Relaxed structures: Cr2WMoN4

Biaxial strain was applied to Cr2WMoN4 in the (0001) plane. Positive strain is tensile. The atoms and the rest of the lattice relaxed, so that the only stress is the imposed one.

Cr2WMoN4 (P3m1), -1.2% biaxial strain in the (0001) plane, relaxed in PBEsol (VASP) (doubtful):
{"group": "P3m1", "cell": {"a": 2.74, "c": 21.68}, "sites": [["Cr", "1a", 0, 0, 0.1295], ["Cr", "1a", 0, 0, 0.3796], ["Cr", "1a", 0, 0, 0.4947], ["Cr", "1a", 0, 0, 0.7456], ["Mo", "1a", 0, 0, 0.0048], ["Mo", "1a", 0, 0, 0.2544], ["N", "1b", "1/3", "2/3", 0.0713], ["N", "1b", "1/3", "2/3", 0.1867], ["N", "1b", "1/3", "2/3", 0.5571], ["N", "1b", "1/3", "2/3", 0.6852], ["N", "1c", "2/3", "1/3", 0.3225], ["N", "1c", "2/3", "1/3", 0.4384], ["N", "1c", "2/3", "1/3", 0.8055], ["N", "1c", "2/3", "1/3", 0.9339], ["W", "1a", 0, 0, 0.6207], ["W", "1a", 0, 0, 0.87]]}

Cr2WMoN4 (P3m1), -2.4% biaxial strain in the (0001) plane, relaxed in PBEsol (VASP) (doubtful):
{"group": "P3m1", "cell": {"a": 2.707, "c": 21.824}, "sites": [["Cr", "1a", 0, 0, 0.1295], ["Cr", "1a", 0, 0, 0.3797], ["Cr", "1a", 0, 0, 0.4948], ["Cr", "1a", 0, 0, 0.7455], ["Mo", "1a", 0, 0, 0.0048], ["Mo", "1a", 0, 0, 0.2546], ["N", "1b", "1/3", "2/3", 0.0717], ["N", "1b", "1/3", "2/3", 0.1866], ["N", "1b", "1/3", "2/3", 0.5567], ["N", "1b", "1/3", "2/3", 0.6852], ["N", "1c", "2/3", "1/3", 0.3227], ["N", "1c", "2/3", "1/3", 0.4381], ["N", "1c", "2/3", "1/3", 0.8054], ["N", "1c", "2/3", "1/3", 0.9341], ["W", "1a", 0, 0, 0.6206], ["W", "1a", 0, 0, 0.87]]}

Cr2WMoN4 (P3m1), -3.6% biaxial strain in the (0001) plane, relaxed in PBEsol (VASP) (doubtful):
{"group": "P3m1", "cell": {"a": 2.673, "c": 21.975}, "sites": [["Cr", "1a", 0, 0, 0.1296], ["Cr", "1a", 0, 0, 0.3797], ["Cr", "1a", 0, 0, 0.4948], ["Cr", "1a", 0, 0, 0.7453], ["Mo", "1a", 0, 0, 0.0048], ["Mo", "1a", 0, 0, 0.2547], ["N", "1b", "1/3", "2/3", 0.072], ["N", "1b", "1/3", "2/3", 0.1865], ["N", "1b", "1/3", "2/3", 0.5563], ["N", "1b", "1/3", "2/3", 0.6853], ["N", "1c", "2/3", "1/3", 0.3228], ["N", "1c", "2/3", "1/3", 0.4378], ["N", "1c", "2/3", "1/3", 0.8054], ["N", "1c", "2/3", "1/3", 0.9343], ["W", "1a", 0, 0, 0.6204], ["W", "1a", 0, 0, 0.8701]]}

Cr2WMoN4 (P3m1), -3.6% biaxial strain in the (0001) plane, other dimensions held, relaxed in PBEsol (VASP) (doubtful):
{"group": "P3m1", "cell": {"a": 2.673, "c": 21.537}, "sites": [["Cr", "1a", 0, 0, 0.1296], ["Cr", "1a", 0, 0, 0.3798], ["Cr", "1a", 0, 0, 0.4949], ["Cr", "1a", 0, 0, 0.7454], ["Mo", "1a", 0, 0, 0.0048], ["Mo", "1a", 0, 0, 0.2546], ["N", "1b", "1/3", "2/3", 0.072], ["N", "1b", "1/3", "2/3", 0.1866], ["N", "1b", "1/3", "2/3", 0.5559], ["N", "1b", "1/3", "2/3", 0.6856], ["N", "1c", "2/3", "1/3", 0.3228], ["N", "1c", "2/3", "1/3", 0.4378], ["N", "1c", "2/3", "1/3", 0.805], ["N", "1c", "2/3", "1/3", 0.9347], ["W", "1a", 0, 0, 0.6204], ["W", "1a", 0, 0, 0.8701]]}
